Relaxed structures: Y2Pt3PdGe4

In Y2Pt3PdGe4, one Pt atom in 9 (4-fold site) was replaced by Ni, Cu or Ag. All runs used one cell of 30 atoms, in which the atoms and the lattice relaxed.

Y2Pt3PdGe4 (C222), relaxed in r2SCAN:
{"group": "C222", "cell": {"a": 6.042, "b": 6.044, "c": 10.077}, "sites": [["Ge", "2c", 0, 0.5, 0.5], ["Ge", "2d", 0, 0, 0.5], ["Ge", "4k", 0.25, 0.25, 0.1318], ["Pd", "2a", 0, 0, 0], ["Pt", "2b", 0, 0.5, 0], ["Pt", "4k", 0.25, 0.25, 0.3726], ["Y", "4k", 0.25, 0.25, 0.7503]]}

Y2Pt3PdGe4 (C222), relaxed in PBEsol:
{"group": "C222", "cell": {"a": 5.974, "b": 5.986, "c": 10.123}, "sites": [["Ge", "2c", 0, 0.5, 0.5], ["Ge", "2d", 0, 0, 0.5], ["Ge", "4k", 0.25, 0.25, 0.1323], ["Pd", "2a", 0, 0, 0], ["Pt", "2b", 0, 0.5, 0], ["Pt", "4k", 0.25, 0.25, 0.3703], ["Y", "4k", 0.25, 0.25, 0.7518]]}

Ni substituting for Pt (4-fold site) in Y2Pt3PdGe4 (C222), 1 in 9, relaxed in r2SCAN:
{"group": "C222", "cell": {"a": 6.022, "b": 17.963, "c": 10.098}, "sites": [["Ge", "2c", 0, 0.5, 0.5], ["Ge", "2d", 0, 0, 0.5], ["Ge", "4h", 0, 0.1663, 0.5], ["Ge", "4h", 0, 0.334, 0.5], ["Ge", "4k", 0.25, 0.25, 0.1317], ["Ge", "8l", 0.2327, 0.4206, 0.8724], ["Ni", "2b", 0, 0.5, 0], ["Pd", "2a", 0, 0, 0], ["Pd", "4g", 0, 0.3304, 0], ["Pt", "4g", 0, 0.1626, 0], ["Pt", "4k", 0.25, 0.25, 0.3716], ["Pt", "8l", 0.249, 0.0833, 0.6309], ["Y", "4k", 0.25, 0.25, 0.7517], ["Y", "8l", 0.2486, 0.083, 0.2469]]}

Ni substituting for Pt (4-fold site) in Y2Pt3PdGe4 (C222), 1 in 9, relaxed in PBEsol:
{"group": "C222", "cell": {"a": 5.952, "b": 17.798, "c": 10.14}, "sites": [["Ge", "2c", 0, 0.5, 0.5], ["Ge", "2d", 0, 0, 0.5], ["Ge", "4h", 0, 0.1662, 0.5], ["Ge", "4h", 0, 0.3342, 0.5], ["Ge", "4k", 0.25, 0.25, 0.1326], ["Ge", "8l", 0.2321, 0.4206, 0.8722], ["Ni", "2b", 0, 0.5, 0], ["Pd", "2a", 0, 0, 0], ["Pd", "4g", 0, 0.3301, 0], ["Pt", "4g", 0, 0.1626, 0], ["Pt", "4k", 0.25, 0.25, 0.3698], ["Pt", "8l", 0.2489, 0.0833, 0.6335], ["Y", "4k", 0.25, 0.25, 0.753], ["Y", "8l", 0.2479, 0.083, 0.2452]]}

Cu substituting for Pt (4-fold site) in Y2Pt3PdGe4 (C222), 1 in 9, relaxed in r2SCAN:
{"group": "C222", "cell": {"a": 6.003, "b": 17.953, "c": 10.181}, "sites": [["Cu", "2b", 0, 0.5, 0], ["Ge", "2c", 0, 0.5, 0.5], ["Ge", "2d", 0, 0, 0.5], ["Ge", "4h", 0, 0.1675, 0.5], ["Ge", "4h", 0, 0.3329, 0.5], ["Ge", "4k", 0.25, 0.25, 0.1306], ["Ge", "8l", 0.2424, 0.4187, 0.8676], ["Pd", "2a", 0, 0, 0], ["Pd", "4g", 0, 0.3328, 0], ["Pt", "4g", 0, 0.1637, 0], ["Pt", "4k", 0.25, 0.25, 0.3689], ["Pt", "8l", 0.2494, 0.0838, 0.6285], ["Y", "4k", 0.25, 0.25, 0.7547], ["Y", "8l", 0.2478, 0.0828, 0.2471]]}

Cu substituting for Pt (4-fold site) in Y2Pt3PdGe4 (C222), 1 in 9, relaxed in PBEsol:
{"group": "C222", "cell": {"a": 5.937, "b": 17.771, "c": 10.222}, "sites": [["Cu", "2b", 0, 0.5, 0], ["Ge", "2c", 0, 0.5, 0.5], ["Ge", "2d", 0, 0, 0.5], ["Ge", "4h", 0, 0.1672, 0.5], ["Ge", "4h", 0, 0.3331, 0.5], ["Ge", "4k", 0.25, 0.25, 0.1315], ["Ge", "8l", 0.2408, 0.4189, 0.8679], ["Pd", "2a", 0, 0, 0], ["Pd", "4g", 0, 0.332, 0], ["Pt", "4g", 0, 0.1634, 0], ["Pt", "4k", 0.25, 0.25, 0.3671], ["Pt", "8l", 0.2494, 0.0837, 0.6314], ["Y", "4k", 0.25, 0.25, 0.756], ["Y", "8l", 0.2475, 0.0829, 0.2454]]}

Ag substituting for Pt (4-fold site) in Y2Pt3PdGe4 (C222), 1 in 9, relaxed in r2SCAN:
{"group": "C222", "cell": {"a": 6.027, "b": 18.107, "c": 10.177}, "sites": [["Ag", "2b", 0, 0.5, 0], ["Ge", "2c", 0, 0.5, 0.5], ["Ge", "2d", 0, 0, 0.5], ["Ge", "4h", 0, 0.1687, 0.5], ["Ge", "4h", 0, 0.3315, 0.5], ["Ge", "4k", 0.25, 0.25, 0.1291], ["Ge", "8l", 0.2406, 0.0851, 0.8621], ["Pd", "2a", 0, 0, 0], ["Pd", "4g", 0, 0.3363, 0], ["Pt", "4g", 0, 0.1666, 0], ["Pt", "4k", 0.25, 0.25, 0.3682], ["Pt", "8l", 0.2499, 0.0842, 0.6237], ["Y", "4k", 0.25, 0.25, 0.7557], ["Y", "8l", 0.2483, 0.084, 0.2528]]}

Ag substituting for Pt (4-fold site) in Y2Pt3PdGe4 (C222), 1 in 9, relaxed in PBEsol:
{"group": "C222", "cell": {"a": 5.969, "b": 17.915, "c": 10.206}, "sites": [["Ag", "2b", 0, 0.5, 0], ["Ge", "2c", 0, 0.5, 0.5], ["Ge", "2d", 0, 0, 0.5], ["Ge", "4h", 0, 0.1684, 0.5], ["Ge", "4h", 0, 0.3318, 0.5], ["Ge", "4k", 0.25, 0.25, 0.1298], ["Ge", "8l", 0.2437, 0.0847, 0.8626], ["Pd", "2a", 0, 0, 0], ["Pd", "4g", 0, 0.3348, 0], ["Pt", "4g", 0, 0.1656, 0], ["Pt", "4k", 0.25, 0.25, 0.3663], ["Pt", "8l", 0.2497, 0.0841, 0.6266], ["Y", "4k", 0.25, 0.25, 0.7565], ["Y", "8l", 0.2487, 0.0839, 0.2511]]}
